Relaxed structures: TiZrCN

A uniaxial stress strained TiZrCN along [1-100]. Positive strain is tensile. The atoms and the rest of the lattice relaxed, so that the only stress is the imposed one.

TiZrCN (R3m), relaxed in LAK (VASP):
{"group": "R3m", "cell": {"a": 3.191, "c": 15.622}, "sites": [["C", "3a", 0, 0, 0.0055], ["N", "3a", 0, 0, 0.4954], ["Ti", "3a", 0, 0, 0.7483], ["Zr", "3a", 0, 0, 0.2508]]}

TiZrCN (R3m), -0.8% uniaxial strain along [1-100], relaxed in r2SCAN (VASP):
{"group": "Cm", "cell": {"a": 5.446, "b": 3.175, "c": 5.485, "beta": 109.34}, "sites": [["C", "2a", 0.0051, 0, 0.0165], ["N", "2a", 0.496, 0, 0.4865], ["Ti", "2a", 0.2482, 0.5, 0.2457], ["Zr", "2a", 0.2507, 0, 0.7513]]}

TiZrCN (R3m), -0.8% uniaxial strain along [1-100], relaxed in PBEsol (VASP):
{"group": "Cm", "cell": {"a": 5.404, "b": 3.15, "c": 5.441, "beta": 109.38}, "sites": [["C", "2a", 0.0054, 0, 0.0172], ["N", "2a", 0.4956, 0, 0.4853], ["Ti", "2a", 0.2486, 0.5, 0.247], ["Zr", "2a", 0.2504, 0, 0.7505]]}

TiZrCN (R3m), -1.6% uniaxial strain along [1-100], relaxed in r2SCAN (VASP):
{"group": "Cm", "cell": {"a": 5.402, "b": 3.18, "c": 5.491, "beta": 109.19}, "sites": [["C", "2a", 0.0048, 0, 0.0167], ["N", "2a", 0.4964, 0, 0.4863], ["Ti", "2a", 0.2478, 0.5, 0.2456], ["Zr", "2a", 0.251, 0, 0.7514]]}

TiZrCN (R3m), -1.6% uniaxial strain along [1-100], relaxed in PBEsol (VASP):
{"group": "Cm", "cell": {"a": 5.36, "b": 3.156, "c": 5.448, "beta": 109.25}, "sites": [["C", "2a", 0.0051, 0, 0.0174], ["N", "2a", 0.4959, 0, 0.4851], ["Ti", "2a", 0.2482, 0.5, 0.2469], ["Zr", "2a", 0.2507, 0, 0.7506]]}

TiZrCN (R3m), -2.4% uniaxial strain along [1-100], relaxed in r2SCAN (VASP):
{"group": "Cm", "cell": {"a": 5.358, "b": 3.186, "c": 5.496, "beta": 109.07}, "sites": [["C", "2a", 0.0046, 0, 0.0168], ["N", "2a", 0.4968, 0, 0.4861], ["Ti", "2a", 0.2474, 0.5, 0.2456], ["Zr", "2a", 0.2512, 0, 0.7514]]}

TiZrCN (R3m), -2.4% uniaxial strain along [1-100], relaxed in PBEsol (VASP):
{"group": "Cm", "cell": {"a": 5.317, "b": 3.161, "c": 5.455, "beta": 109.15}, "sites": [["C", "2a", 0.0049, 0, 0.0175], ["N", "2a", 0.4963, 0, 0.4849], ["Ti", "2a", 0.2479, 0.5, 0.2469], ["Zr", "2a", 0.2509, 0, 0.7506]]}

TiZrCN (R3m), -2.4% uniaxial strain along [1-100], relaxed in LAK (VASP):
{"group": "Cm", "cell": {"a": 5.395, "b": 3.207, "c": 5.537, "beta": 109.01}, "sites": [["C", "2a", 0.0047, 0, 0.0169], ["N", "2a", 0.4967, 0, 0.4857], ["Ti", "2a", 0.2466, 0.5, 0.2448], ["Zr", "2a", 0.252, 0, 0.7527]]}

TiZrCN (R3m), -2.4% uniaxial strain along [1-100], other dimensions held, relaxed in r2SCAN (VASP):
{"group": "Cm", "cell": {"a": 5.358, "b": 3.169, "c": 5.467, "beta": 109.07}, "sites": [["C", "2a", 0.0048, 0, 0.017], ["N", "2a", 0.4965, 0, 0.4858], ["Ti", "2a", 0.2476, 0.5, 0.2459], ["Zr", "2a", 0.2511, 0, 0.7513]]}

TiZrCN (R3m), -2.4% uniaxial strain along [1-100], other dimensions held, relaxed in PBEsol (VASP):
{"group": "Cm", "cell": {"a": 5.317, "b": 3.145, "c": 5.42, "beta": 109.08}, "sites": [["C", "2a", 0.0051, 0, 0.0177], ["N", "2a", 0.496, 0, 0.4846], ["Ti", "2a", 0.248, 0.5, 0.2472], ["Zr", "2a", 0.2509, 0, 0.7505]]}
